Computed properties of MgFeIrSn (F-43m)

This crystal was modelled from MgRuIrSn (F-43m) by replacing Ru by Fe.

VASP relaxed the cell in r2SCAN, with PBE PAW potentials (Mg, Fe, Sn_d, Ir), a 450 eV cutoff, Gaussian smearing of 0.1 eV. That geometry also served for optB86b-vdW+SOC (VASP). A copy was also relaxed with PBEsol (VASP) and the machine-learned potential MACE-MPA-0.

Computing times, on virtual CPUs of a shared Intel Xeon server
Method | k-points | One run
r2SCAN (VASP) | 10×10×10 | not given
PBEsol (VASP) | 10×10×10 | not given
optB86b-vdW+SOC (VASP) | 10×10×10 | not given
rSCAN (VASP) | 10×10×10 | not given
MS-B86bl (VASP) | 10×10×10 | not given
MACE-MPA-0 | n/a | under 1 s on 1 CPU
PBEsol+DMFT (w2dynamics) | 16×16×16 | 6.3 min on 8 CPUs
One run is the wall time to compute the 4-atom cell from scratch, at fixed geometry with those k-points, plus any analysis of its bands, orbitals and charges, which differs between methods. DMFT's k-points and times are for primitive cells, which can have fewer atoms, and one run covers its bands and all the iterations of its loop.

r2SCAN: This metal's shear constants change too much with the k-mesh or smearing to give. r2SCAN tends to overstate a metal's moments. The Fermi velocity is from interpolated bands, which at times puts it 10 to 20% too low. The density of states is a broadened average over interpolated bands, and can be 20% or more from the value at the Fermi level itself. The spins were started parallel, and another order may lie lower.

Property | r2SCAN | PBEsol | optB86b-vdW+SOC | MACE-MPA-0
Formation energy (eV/atom) | −0.050 | −0.101 | n/a | −0.093
Spin moment per atom (μB) | 0.59 | 0.06 | 0.06 | n/a
Volume per atom (Å³) | 15.76 | 14.80 | n/a | 15.83
Density of states at E_F (states/eV per atom) | 1.31 | 0.95 | 0.98 | n/a
Mean Fermi velocity (10⁵ m/s) | 2.5 | 3.0 | n/a | n/a

It has no band gap in r2SCAN, and the states at the Fermi level are mainly Fe d. Dynamical mean-field theory (PBEsol+DMFT in w2dynamics; U = 6.6 eV and J = 0.82 eV on Fe d) describes the paramagnet at 600 K. Such results depend on U and J. The paramagnet is a metal whose quasiparticles are damped, so its mass enhancement is rough. It has a mass enhancement of 2.4 and unscreened d moments of up to 1.4 μB.

At 0 K, r2SCAN finds it unstable against strain.

The crystal is cubic (F-43m). Its primitive cell in POSCAR format:
MgFeIrSn
1.0
0 3.1592 3.1592
3.1592 0 3.1592
3.1592 3.1592 0
Mg Fe Sn Ir
1 1 1 1
Direct
0 0 0
0.75 0.75 0.75
0.5 0.5 0.5
0.25 0.25 0.25